Er2Fe2CoCu (Amm2)

The starting structure is that of TaCuAl (Amm2), with Ta replaced by Er, the Cu on one of its sites replaced by Co, and Al replaced by Fe.

VASP relaxed the atoms and the lattice in PBE, with PBE PAW potentials (Fe_pv, Co, Cu, Er_3), a 520 eV cutoff, Gaussian smearing of 0.1 eV and 3×6×6 k-points along the computed cell's own vectors. The spins are collinear and spin–orbit coupling is left out, so no moment has an orbital part. An atom's moment is the part within a sphere round it, so the atoms' moments needn't add up to the cell's. In a test, such moments on V to Ni lay typically 0.2 to 0.4 μB from measured ordered moments. In a test, a search of spin orders like the one below ended with antiparallel spins for three in four known antiferromagnets, and with parallel ones for seven in eight ferromagnets.

Computing times, on virtual CPUs of a shared server
Method | k-points | Work | Runs | Total CPU time
PBE (VASP) | 3×6×6 | 1 cell of 12 atoms, relaxed | 7 | 23 h
A total includes any relaxation, mostly from another method's geometry, and further runs for band edges, spin states, other properties or references, whose cells and meshes can differ.

The 4f electrons of Er are frozen in the core, as in Er³⁺, so no computed moment includes theirs. By Hund's rules the free ion has 9 μB, from spin and orbit together, and a crystal's field can lower that. The PBE formation energy is against the pure elements, each relaxed by the same method, and has no fitted corrections. In a test on known compounds, such values lay typically 0.05 eV per atom from measured enthalpies, and over 0.18 in one case of ten. It doesn't show whether the crystal is stable against other compounds.

Property | Method and value
Net spin moment of the 12-atom cell, without the 4f electrons of Er | PBE gives 7.99 μB
Formation energy | PBE gives −0.136 eV/atom
Volume | PBE gives 15.72 Å³ per atom

In PBE the state given has antiparallel spins that don't cancel, and no gap or one of under 0.1 eV. Its spins started with sizes of 3 μB on Fe and 2.5 μB on Co. The crystal was first relaxed from a start with parallel spins, and two other patterns of signs were then tried at that geometry. The first state is the one given. The nearest other had antiparallel spins that cancel, and lay 2 meV per atom of Co or Fe above it. So small a difference leaves the true order open. The relaxation kept the symmetry of the atoms and their starting spins. Any distortions of under 0.02 Å were then averaged out.

The crystal is orthorhombic (Amm2). Its 12-atom cell in fractional coordinates:
a, b, c = 8.197, 5.195, 5.195 Å; α, β, γ = 58.52°, 90°, 90°
Fe 0.249 0.9989 0.9989
Fe 0.751 0.9989 0.9989
Fe 0 0.682 0.1691
Fe 0 0.1691 0.682
Co 0.5 0.3246 0.8278
Co 0.5 0.8278 0.3246
Cu 0 0.1748 0.1748
Cu 0.5 0.8281 0.8281
Er 0.191 0.6641 0.6641
Er 0.3116 0.3339 0.3339
Er 0.6884 0.3339 0.3339
Er 0.809 0.6641 0.6641

Spin moments in μB, without the 4f electrons of Er, in the same order of atoms:
PBE: 1.93 1.93 1.84 1.84 1.00 1.00 0.00 0.00 −0.39 −0.33 −0.33 −0.39